Relaxed structures: Pd4Sn

Films of Pd4Sn with (100) faces were cut to different thicknesses. Each has the bulk's composition, and bare surfaces. The in-plane lattice was held at the bulk's, and all atoms relaxed.

The (100) surface of Pd4Sn (Fdd2), 4.8 Å film, relaxed in r2SCAN:
10
Lattice="4.8805 0 0 -2.4402 6.7994 0 0 0 15.9934" pbc="T T F"
Pd 1.121 2.04 6.81
Sn 3.59 3.4 6.798
Pd 1.179 4.759 6.81
Pd 3.57 0.687 6.856
Pd -1.269 6.113 6.856
Pd 2.391 2.713 9.138
Pd -0.091 4.086 9.138
Sn 2.37 0 9.195
Pd -0.041 1.359 9.184
Pd 2.341 5.44 9.184

The (100) surface of Pd4Sn (Fdd2), 4.8 Å film, relaxed in PBEsol:
10
Lattice="4.8487 0 0 -2.4243 6.7519 0 0 0 15.9934" pbc="T T F"
Pd 1.117 2.022 6.82
Sn 3.567 3.376 6.788
Pd 1.168 4.73 6.82
Pd 3.55 0.675 6.867
Pd -1.265 6.076 6.867
Pd 2.372 2.7 9.126
Pd -0.087 4.051 9.127
Sn 2.355 0 9.205
Pd -0.044 1.354 9.173
Pd 2.329 5.398 9.173

The (100) surface of Pd4Sn (Fdd2), 7.2 Å film, relaxed in r2SCAN:
15
Lattice="4.8805 0 0 -2.4402 6.7994 0 0 0 18.3854" pbc="T T F"
Pd 1.018 5.406 6.844
Pd 3.469 1.328 6.864
Pd 1.03 2.667 6.889
Sn -1.429 4.031 6.871
Pd -1.409 6.744 6.873
Sn 2.634 0 9.193
Pd 0.185 1.362 9.194
Pd 2.614 2.695 9.211
Pd 0.173 4.104 9.175
Pd 2.626 5.437 9.191
Pd 1.031 0.055 11.512
Pd 3.458 1.394 11.541
Sn 1.011 2.768 11.514
Pd -1.41 4.132 11.497
Pd 1.029 5.472 11.521

The (100) surface of Pd4Sn (Fdd2), 7.2 Å film, relaxed in PBEsol:
15
Lattice="4.8487 0 0 -2.4243 6.7519 0 0 0 18.3854" pbc="T T F"
Pd 3.448 1.325 6.877
Pd 1.025 2.653 6.909
Sn -1.416 4.014 6.873
Pd 1.011 5.38 6.865
Pd -1.405 6.713 6.891
Sn 2.614 0 9.193
Pd 0.181 1.355 9.19
Pd 2.599 2.683 9.208
Pd 0.175 4.069 9.177
Pd 2.606 5.397 9.196
Pd 1.019 0.039 11.494
Pd 3.436 1.372 11.52
Sn 1.008 2.738 11.513
Pd -1.399 4.099 11.477
Pd 1.023 5.427 11.508

The (100) surface of Pd4Sn (Fdd2), 9.6 Å film, relaxed in r2SCAN:
20
Lattice="4.8805 0 0 -2.4402 6.7994 0 0 0 20.7773" pbc="T T F"
Pd 3.795 0.35 6.828
Pd -1.087 5.758 6.833
Pd 1.361 1.696 6.865
Sn -1.093 3.077 6.912
Pd 1.341 4.424 6.919
Sn 2.163 0.33 9.103
Pd -0.333 1.693 9.173
Pd 2.223 5.784 9.154
Pd 2.14 3.037 9.284
Pd -0.231 4.447 9.272
Pd 0.989 1.048 11.506
Pd 0.92 6.437 11.493
Pd 3.443 2.384 11.623
Pd -1.553 5.093 11.604
Sn 0.943 3.729 11.674
Pd 2.561 1.025 13.858
Pd 0.133 2.358 13.944
Pd 2.575 3.75 13.949
Pd 0.14 5.096 13.913
Sn -2.313 6.477 13.866

The (100) surface of Pd4Sn (Fdd2), 9.6 Å film, relaxed in PBEsol:
20
Lattice="4.8487 0 0 -2.4243 6.7519 0 0 0 20.7773" pbc="T T F"
Pd 3.772 0.339 6.862
Pd 1.347 1.681 6.892
Sn -1.09 3.051 6.918
Pd 1.328 4.397 6.946
Pd -1.084 5.722 6.86
Sn 2.151 0.331 9.126
Pd -0.321 1.684 9.191
Pd 2.205 5.742 9.164
Pd 2.136 3.024 9.282
Pd -0.231 4.412 9.27
Pd 0.981 1.036 11.508
Pd 0.923 6.4 11.496
Pd 3.418 2.367 11.613
Pd -1.534 5.06 11.586
Sn 0.939 3.707 11.651
Pd 2.54 1.021 13.831
Pd 0.128 2.346 13.918
Pd 2.56 3.715 13.915
Pd 0.135 5.057 13.886
Sn -2.302 6.427 13.859
